Relaxed structures: Hf2TiVN2

In Hf2TiVN2, every Ti atom was replaced by Zr, Nb or Mo. Each began in the structure of Hf2TiVN2, and the atoms and the lattice relaxed within its symmetry.

Hf2TiVN2 (Pm), relaxed in PBEsol:
{"group": "Pm", "cell": {"a": 4.932, "b": 3.059, "c": 5.186, "beta": 91.53}, "sites": [["Hf", "1a", 0.2598, 0, 0.6711], ["Hf", "1b", 0.7627, 0.5, 0.8314], ["N", "1a", 0.012, 0, 0.0265], ["N", "1b", 0.4996, 0.5, 0.4747], ["Ti", "1a", 0.7325, 0, 0.3267], ["V", "1b", 0.2334, 0.5, 0.1697]]}

Hf2ZrVN2 (Pm), relaxed in PBEsol:
{"group": "Pm", "cell": {"a": 5.089, "b": 3.13, "c": 5.275, "beta": 94.29}, "sites": [["Hf", "1a", 0.2685, 0, 0.6843], ["Hf", "1b", 0.7773, 0.5, 0.8222], ["N", "1a", 0.0229, 0, 0.0161], ["N", "1b", 0.4828, 0.5, 0.4883], ["V", "1b", 0.2223, 0.5, 0.177], ["Zr", "1a", 0.7261, 0, 0.3121]]}

Hf2NbVN2 (Pm), relaxed in PBEsol:
{"group": "Pm", "cell": {"a": 4.897, "b": 3.034, "c": 5.362, "beta": 92.04}, "sites": [["Hf", "1a", 0.2452, 0, 0.6604], ["Hf", "1b", 0.7494, 0.5, 0.8438], ["N", "1a", 0.0178, 0, 0.0166], ["N", "1b", 0.4897, 0.5, 0.4817], ["Nb", "1a", 0.7518, 0, 0.3349], ["V", "1b", 0.2461, 0.5, 0.1626]]}

Hf2MoVN2 (Pm), relaxed in PBEsol:
{"group": "Pm", "cell": {"a": 4.84, "b": 3.022, "c": 5.274, "beta": 91.64}, "sites": [["Hf", "1a", 0.2411, 0, 0.6582], ["Hf", "1b", 0.7454, 0.5, 0.8455], ["Mo", "1a", 0.7533, 0, 0.3356], ["N", "1a", 0.015, 0, 0.0193], ["N", "1b", 0.4939, 0.5, 0.4787], ["V", "1b", 0.2513, 0.5, 0.1628]]}

Hf2ZrVN2 (Pm), held on the lattice of Hf2TiVN2, relaxed in r2SCAN:
{"group": "Pm", "cell": {"a": 4.953, "b": 3.074, "c": 5.236, "beta": 91.41}, "sites": [["Hf", "1a", 0.2577, 0, 0.6737], ["Hf", "1b", 0.7627, 0.5, 0.8321], ["N", "1a", 0.0236, 0, 0.015], ["N", "1b", 0.4828, 0.5, 0.4881], ["V", "1b", 0.2346, 0.5, 0.1666], ["Zr", "1a", 0.7386, 0, 0.3246]]}

Hf2ZrVN2 (Pm), held on the lattice of Hf2TiVN2, relaxed in PBEsol:
{"group": "Pm", "cell": {"a": 4.932, "b": 3.059, "c": 5.185, "beta": 91.53}, "sites": [["Hf", "1a", 0.2582, 0, 0.674], ["Hf", "1b", 0.7634, 0.5, 0.8314], ["N", "1a", 0.0242, 0, 0.0153], ["N", "1b", 0.4832, 0.5, 0.4875], ["V", "1b", 0.2335, 0.5, 0.1683], ["Zr", "1a", 0.7376, 0, 0.3234]]}
